Relaxed structures: Cd2HgS3

In Cd2HgS3, one Cd atom in 12 (site 4 of 4) was replaced by Cu or Zn. All runs used one cell of 36 atoms, in which the atoms and the lattice relaxed.

Cd2HgS3 (Cm), relaxed in r2SCAN+D4:
{"group": "Cm", "cell": {"a": 15.327, "b": 4.16, "c": 9.882, "beta": 105.31}, "sites": [["Cd", "2a", 0.056, 0, 0.6108], ["Cd", "2a", 0.1111, 0, 0.2227], ["Cd", "2a", 0.2228, 0.5, 0.9458], ["Cd", "2a", 0.2768, 0.5, 0.5553], ["Hg", "2a", 0.3889, 0, 0.2776], ["Hg", "2a", 0.4453, 0, 0.8872], ["S", "2a", 0.0155, 0.5, 0.1527], ["S", "2a", 0.0716, 0.5, 0.7619], ["S", "2a", 0.1809, 0, 0.4854], ["S", "2a", 0.2354, 0, 0.0958], ["S", "2a", 0.3466, 0.5, 0.8183], ["S", "2a", 0.4031, 0.5, 0.4326]]}

Cu substituting for Cd (site 4 of 4) in Cd2HgS3 (Cm), 1 in 12, spin-polarized, relaxed in r2SCAN:
36
Lattice="2.6184 0 -9.4936 -7.6595 -6.2148 0.0285 -7.6595 6.2148 0.0285" pbc="T T T"
Cd -0.918 -2.072 -8.977
Cd -8.57 -0.018 -8.896
Cd -0.911 2.09 -8.924
Hg -4.464 4.143 -8.361
Hg -4.605 -4.105 -8.341
Hg -4.605 -0.038 -8.341
S -3.151 -2.072 -7.776
S -3.176 2.035 -7.76
S -10.835 0.037 -7.732
S -6.748 4.143 -7.187
S -6.787 -3.978 -7.063
S -6.787 -0.165 -7.063
Cu -6.939 -2.072 -5.76
Cd 0.745 0.04 -5.796
Cd -6.914 2.032 -5.767
Cd -2.859 -2.072 -5.264
Cd -2.744 2.115 -5.256
Cd -10.403 -0.043 -5.228
S -8.993 -2.072 -4.677
S -1.512 -0.014 -4.61
S -9.171 2.086 -4.581
S -5.2 -2.072 -4.246
S -12.67 -0.004 -4.059
S -5.011 2.076 -4.088
Hg -5.227 -4.087 -2.665
Hg -5.227 -0.057 -2.665
Hg -5.251 4.143 -2.59
Cd -8.76 -2.072 -2.153
Cd -1.111 0.015 -2.112
Cd -8.77 2.056 -2.084
S -7.477 -4.134 -1.41
S -7.477 -0.009 -1.41
S -7.5 4.143 -1.407
S -10.977 -2.072 -0.881
S -3.354 0.017 -0.905
S -11.013 2.055 -0.876

Cu substituting for Cd (site 4 of 4) in Cd2HgS3 (Cm), 1 in 12, spin-polarized, relaxed in PBEsol:
36
Lattice="2.5895 0 -9.4068 -7.5789 -6.1594 0.0271 -7.5789 6.1594 0.0271" pbc="T T T"
Cd -0.91 -2.053 -8.886
Cd -8.473 -0.016 -8.812
Cd -0.894 2.069 -8.839
Hg -4.555 -4.077 -8.269
Hg -4.555 -0.03 -8.269
Hg -4.418 4.106 -8.293
S -3.126 -2.053 -7.702
S -10.721 0.034 -7.662
S -3.142 2.019 -7.689
S -6.673 4.106 -7.121
S -6.715 -3.935 -7
S -6.715 -0.171 -7
Cd 0.735 0.047 -5.752
Cu -6.866 -2.053 -5.71
Cd -6.844 2.006 -5.725
Cd -2.841 -2.053 -5.209
Cd -10.291 -0.048 -5.179
Cd -2.712 2.101 -5.206
S -8.884 -2.053 -4.635
S -1.499 -0.015 -4.569
S -9.078 2.068 -4.542
S -5.159 -2.053 -4.201
S -4.96 2.053 -4.051
S -12.539 0 -4.024
Hg -5.168 -4.046 -2.641
Hg -5.168 -0.061 -2.641
Hg -5.193 4.106 -2.581
Cd -8.673 -2.053 -2.132
Cd -1.103 0.015 -2.094
Cd -8.682 2.039 -2.067
S -7.398 -4.098 -1.397
S -7.398 -0.008 -1.397
S -7.42 4.106 -1.397
S -10.869 -2.053 -0.876
S -3.322 0.015 -0.893
S -10.901 2.038 -0.866

Cu substituting for Cd (site 4 of 4) in Cd2HgS3 (Cm), 1 in 12, spin-polarized, relaxed in r2SCAN+D4:
36
Lattice="2.6119 0 -9.4536 -7.6313 -6.19 0.031 -7.6313 6.19 0.031" pbc="T T T"
Cd -0.912 -2.063 -8.939
Cd -8.536 -0.017 -8.854
Cd -0.905 2.081 -8.885
Hg -4.592 -4.088 -8.302
Hg -4.592 -0.039 -8.302
Hg -4.443 4.127 -8.318
S -3.136 -2.063 -7.745
S -10.793 0.04 -7.696
S -3.162 2.023 -7.727
S -6.72 4.127 -7.154
S -6.762 -3.961 -7.027
S -6.762 -0.165 -7.027
Cd 0.744 0.039 -5.771
Cu -6.913 -2.063 -5.732
Cd -6.887 2.024 -5.74
Cd -2.848 -2.063 -5.241
Cd -10.365 -0.043 -5.201
Cd -2.733 2.106 -5.232
S -8.957 -2.063 -4.657
S -1.505 -0.015 -4.591
S -9.136 2.078 -4.56
S -5.18 -2.063 -4.229
S -4.99 2.068 -4.068
S -12.621 -0.004 -4.037
Hg -5.205 -4.068 -2.651
Hg -5.205 -0.059 -2.651
Hg -5.232 4.127 -2.574
Cd -8.728 -2.063 -2.143
Cd -1.103 0.016 -2.103
Cd -8.735 2.047 -2.072
S -7.446 -4.116 -1.402
S -7.446 -0.01 -1.402
S -7.472 4.127 -1.396
S -10.934 -2.063 -0.873
S -3.338 0.018 -0.9
S -10.969 2.046 -0.869

Zn substituting for Cd (site 4 of 4) in Cd2HgS3 (Cm), 1 in 12, relaxed in r2SCAN:
36
Lattice="2.6003 0 -9.5264 -7.6583 -6.2313 0.0143 -7.6583 6.2313 0.0143" pbc="T T T"
Cd -0.943 -2.077 -9.011
Cd -8.598 -0.021 -8.971
Cd -0.94 2.099 -8.985
Hg -4.571 -4.125 -8.398
Hg -4.571 -0.029 -8.398
Hg -4.506 4.154 -8.422
S -3.169 -2.077 -7.792
S -10.85 0.02 -7.78
S -3.192 2.057 -7.794
S -6.774 4.154 -7.228
S -6.803 -4.022 -7.14
S -6.803 -0.133 -7.14
Zn -6.932 -2.077 -5.8
Cd 0.737 0.03 -5.812
Cd -6.921 2.047 -5.798
Cd -2.855 -2.077 -5.28
Cd -10.404 -0.024 -5.281
Cd -2.746 2.101 -5.295
S -9.015 -2.077 -4.686
S -1.517 -0.016 -4.62
S -9.175 2.093 -4.606
S -5.182 -2.077 -4.215
S -12.671 -0.007 -4.11
S -5.013 2.084 -4.124
Hg -5.243 -4.14 -2.665
Hg -5.243 -0.014 -2.665
Hg -5.25 4.154 -2.627
Cd -8.751 -2.077 -2.151
Cd -1.126 0.006 -2.117
Cd -8.784 2.071 -2.102
S -7.493 -4.155 -1.422
S -7.493 0.001 -1.422
S -7.501 4.154 -1.433
S -10.986 -2.077 -0.917
S -3.366 0.012 -0.908
S -11.024 2.065 -0.894

Zn substituting for Cd (site 4 of 4) in Cd2HgS3 (Cm), 1 in 12, relaxed in PBEsol:
36
Lattice="2.578 0 -9.4407 -7.5915 -6.1749 0.0146 -7.5915 6.1749 0.0146" pbc="T T T"
Cd -0.931 -2.058 -8.926
Cd -8.521 -0.02 -8.887
Cd -0.929 2.078 -8.901
Hg -4.465 4.117 -8.352
Hg -4.524 -4.091 -8.325
Hg -4.524 -0.026 -8.325
S -3.141 -2.058 -7.721
S -10.755 0.018 -7.71
S -3.163 2.04 -7.724
S -6.709 4.117 -7.163
S -6.737 -3.99 -7.079
S -6.737 -0.127 -7.079
Cd 0.728 0.029 -5.76
Zn -6.87 -2.058 -5.748
Cd -6.864 2.03 -5.746
Cd -2.83 -2.058 -5.231
Cd -10.315 -0.023 -5.232
Cd -2.724 2.082 -5.247
S -8.94 -2.058 -4.64
S -1.504 -0.015 -4.578
S -9.096 2.073 -4.563
S -5.133 -2.058 -4.171
S -12.562 -0.006 -4.072
S -4.971 2.064 -4.087
Hg -5.199 -4.104 -2.641
Hg -5.199 -0.013 -2.641
Hg -5.201 4.117 -2.609
Cd -8.68 -2.058 -2.128
Cd -1.12 0.005 -2.095
Cd -8.711 2.053 -2.081
S -7.428 -4.118 -1.409
S -7.428 0.001 -1.409
S -7.434 4.117 -1.422
S -10.895 -2.058 -0.907
S -3.34 0.011 -0.9
S -10.932 2.047 -0.885

Zn substituting for Cd (site 4 of 4) in Cd2HgS3 (Cm), 1 in 12, relaxed in r2SCAN+D4:
36
Lattice="2.5929 0 -9.4895 -7.63 -6.2068 0.016 -7.63 6.2068 0.016" pbc="T T T"
Cd -0.938 -2.069 -8.976
Cd -0.935 2.09 -8.951
Cd -8.565 -0.021 -8.935
Hg -4.556 -4.109 -8.362
Hg -4.556 -0.029 -8.362
Hg -4.487 4.138 -8.385
S -3.155 -2.069 -7.761
S -3.178 2.047 -7.764
S -10.808 0.022 -7.748
S -6.747 4.138 -7.198
S -6.778 -4.006 -7.11
S -6.778 -0.132 -7.11
Zn -6.905 -2.069 -5.776
Cd 0.736 0.03 -5.79
Cd -6.894 2.039 -5.774
Cd -2.845 -2.069 -5.258
Cd -10.364 -0.024 -5.258
Cd -2.734 2.093 -5.274
S -8.98 -2.069 -4.666
S -1.51 -0.016 -4.602
S -9.139 2.085 -4.586
S -5.162 -2.069 -4.198
S -12.622 -0.007 -4.091
S -4.992 2.076 -4.107
Hg -5.222 -4.123 -2.653
Hg -5.222 -0.015 -2.653
Hg -5.232 4.138 -2.615
Cd -8.718 -2.069 -2.142
Cd -1.12 0.007 -2.109
Cd -8.75 2.062 -2.093
S -7.463 -4.138 -1.414
S -7.463 0 -1.414
S -7.473 4.138 -1.424
S -10.943 -2.069 -0.912
S -3.351 0.012 -0.905
S -10.981 2.057 -0.889
